Computed properties of Zn5HgSSe5 (R3)

Zn5HgSSe5 was modelled from Cd5HgSSe5 (R3; itself made from CdSe by substitution) by replacing Cd by Zn.

VASP relaxed the cell in HSE06, with PBE PAW potentials (S, Zn, Se, Hg), a 450 eV cutoff, Gaussian smearing of 0.02 eV, 25% exact exchange screened at 0.2 1/Å, and energies, forces and stresses corrected to twice the k-points along each axis by r2SCAN's change. A copy was also relaxed with r2SCAN (VASP).

Computing times, on virtual CPUs of a shared AMD EPYC server
Method | k-points | One run
HSE06 (VASP) | 3×3×3 | 8.8 min on 16 CPUs
r2SCAN (VASP) | 4×4×4 | 3.5 min on 8 CPUs
MS1 (VASP) | 4×4×4 | 6.4 min on 4 CPUs
M05-2X (VASP) | 2×2×2 | 6.6 min on 4 CPUs
One run is the wall time to compute the 12-atom cell from scratch, at fixed geometry with those k-points, plus any analysis of its bands, orbitals and charges, which differs between methods. Semilocal runs correct the energies, forces and stresses of HSE06 (VASP) for a coarse k-mesh, and a single run's time leaves them out.

Spin-orbit coupling is left out of the properties listed below, though the crystal holds Hg. The formation energy's elemental references include the S8 molecule. The HSE06 k-mesh is coarse, which can put its gap about 0.05 eV off.

The crystal is trigonal (R3). Its primitive cell in POSCAR format:
Zn5HgSSe5
1.0
3.5024 2.0221 6.6435
-3.5024 2.0221 6.6435
0 -4.0442 6.6435
S Se Zn Hg
1 5 5 1
Direct
0.3733 0.3733 0.3733
0.5601 0.2167 0.8551
0.7116 0.7116 0.7116
0.8551 0.5601 0.2167
0.0333 0.0333 0.0333
0.2167 0.8551 0.5601
0.4933 0.4933 0.4933
0.3417 0.0069 0.6553
0.8361 0.8361 0.8361
0.6553 0.3417 0.0069
0.0069 0.6553 0.3417
0.1649 0.1649 0.1649

Method | Band gap (eV) | Formation energy (eV/atom) | Volume per atom (Å³)
HSE06 | 1.91 | −0.764 | 23.53
r2SCAN | 1.40 | −0.741 | 23.18

In HSE06 the gap is direct; the valence edge is mainly Se p; the conduction edge is mainly Zn s and Se s. M05-2X typically makes a semiconductor's gap 2.1 eV too wide. The hybrid M05-2X in the program VASP disagrees on the band gap, giving 4.48 eV. Local-orbital PBEsol in the program GPAW disagrees on the band gap, giving 0.76 eV.

At 0 K, the machine-learned potential PET-MAD-S 1.6 finds no imaginary vibration at the zone centre.